Crystal record: HgIn2Te2Se2 (P2)

This crystal was derived from ZnGa2Se4 (P-42m) by replacing Zn by Hg, then replacing Ga by In, then replacing 50% of the Se by Te in an ordered pattern.

How was it computed?
The geometry is from HSE06 (our DFT code, 420 eV cutoff) under symmetry constraints. Values from r2SCAN (our DFT code) follow a separate relaxation.

Computing times, on virtual CPUs of a shared AMD EPYC server
Method | k-points | One run
HSE06 (our DFT code) | 4×4×4 | 3 min on 2 CPUs
r2SCAN (our DFT code) | 4×4×4 | 87 s on 1 CPU
r2SCAN+D3(BJ) (VASP) | 4×4×4 | not given
mBEEF (VASP) | 4×4×4 | not given
HSE12 (our DFT code) | 3×3×3 | 2.8 min on 1 CPU
RPA@r2SCAN (VASP) | n/a | not given
One run is the wall time to compute the 7-atom cell from scratch, at fixed geometry with those k-points, plus any analysis of its bands, orbitals and charges, which differs between methods. Semilocal runs correct the energies, forces and stresses of HSE12 (our DFT code) for a coarse k-mesh, and a single run's time leaves them out. The RPA's time for a cell covers about twenty starts of its program, on the primitive cell and several k-meshes, which count as one run.

Spin-orbit coupling is left out of the properties listed below, though the crystal holds Hg and Te.

Where are the atoms?
The crystal is monoclinic (P2). Its primitive cell in JSON:
{"lattice_angstrom": [[5.9878, 0.0, 0.0], [0.0, 6.1044, 0.1222], [0.0, 0.1257, 6.3141]], "species": ["Hg", "In", "In", "Te", "Te", "Se", "Se"], "fractional": [[0.0, 0.0, 0.0], [0.5096, 0.0, 0.5], [0.9854, 0.5, 0.5], [0.2736, 0.2862, 0.2239], [0.2736, 0.7138, 0.7761], [0.7289, 0.7438, 0.2507], [0.7289, 0.2562, 0.7493]]}

What is known of its stability?
At 0 K, HSE06 finds no imaginary vibration at the zone centre. Its HSE06 energy of mixing from HgIn2Se4 and HgIn2Te4 in the P-42m structure is +6 meV/atom. The RPA's numerical error is about 5 meV per atom in a crystal with a clear gap and 15 in one without, or at times three times that, so it doesn't resolve smaller differences. In RPA@r2SCAN (VASP), at the HSE06 geometry, this crystal's formation energy from the elements is −0.440 eV/atom, and its energy of mixing from HgIn2Se4 and HgIn2Te4 in the P-42m structure is 7.8 meV/atom.

What does the calculation predict?
Property | HSE06 | r2SCAN
Band gap (eV) | 1.17 | 0.84
Formation energy (eV/atom) | −0.491 | −0.491
Volume per atom (Å³) | 32.96 | 32.92
Harmonic-mean electron mass (m_e) | n/a | 0.113

In HSE06 the gap is direct. Local-orbital optB88-vdW in the program CP2K disagrees on the band gap, giving 0.36 eV. All-electron PBEsol in the program FLEUR disagrees on the band gap, giving 0.40 eV.